Relaxed structures: ZrMoP

Films of ZrMoP with (10-10) faces were cut to different thicknesses. Each has the bulk's composition, and bare surfaces. Indices refer to the conventional cell of the ordered crystal (P-62m). The in-plane lattice was held at the bulk's, and all atoms relaxed.

The (10-10) surface of ZrMoP (P-62m), 6.0 Å film, relaxed in PBEsol (VASP):
9
Lattice="3.4173 0 0 0 6.8891 0 0 0 17.8243" pbc="T T F"
Zr 1.709 4.854 6.667
P 0 0.013 6.957
Mo 0 2.568 7.426
Zr 1.709 0.663 8.912
P 1.709 3.394 8.912
Mo 0 5.185 8.912
Mo 0 2.568 10.398
P 0 0.013 10.868
Zr 1.709 4.854 11.157

The (10-10) surface of ZrMoP (P-62m), 11.9 Å film, relaxed in PBEsol (VASP):
18
Lattice="3.4173 0 0 0 6.8891 0 0 0 23.7904" pbc="T T F"
Zr 1.709 4.906 6.665
P 0 0.04 6.989
Mo 0 2.567 7.393
P 1.709 3.398 8.878
Mo 0 5.173 8.911
Zr 1.709 0.659 8.971
Mo 0 2.574 10.406
P 0 6.873 10.921
Zr 1.709 4.811 11.305
Zr 1.709 1.367 12.485
P 0 3.428 12.869
Mo 0 6.019 13.385
Zr 1.709 4.104 14.82
Mo 0 1.728 14.879
P 1.709 6.842 14.912
Mo 0 6.011 16.398
P 0 3.485 16.801
Zr 1.709 1.462 17.125

The (10-10) surface of ZrMoP (P-62m), 17.9 Å film, relaxed in PBEsol (VASP):
27
Lattice="3.4173 0 0 0 6.8891 0 0 0 29.7565" pbc="T T F"
Zr 1.709 4.911 6.664
P 0 0.047 6.99
Mo 0 2.576 7.394
P 1.709 3.408 8.878
Mo 0 5.182 8.914
Zr 1.709 0.667 8.969
Mo 0 2.586 10.405
P 0 6.882 10.92
Zr 1.709 4.811 11.313
Zr 1.709 1.385 12.474
P 0 3.428 12.888
Mo 0 6.004 13.375
Mo 0 1.716 14.878
Zr 1.709 4.086 14.878
P 1.709 6.87 14.878
Mo 0 6.004 16.381
P 0 3.428 16.868
Zr 1.709 1.385 17.282
Zr 1.709 4.811 18.444
P 0 6.882 18.837
Mo 0 2.586 19.352
Zr 1.709 0.667 20.787
Mo 0 5.182 20.842
P 1.709 3.408 20.878
Mo 0 2.576 22.363
P 0 0.047 22.766
Zr 1.709 4.911 23.092
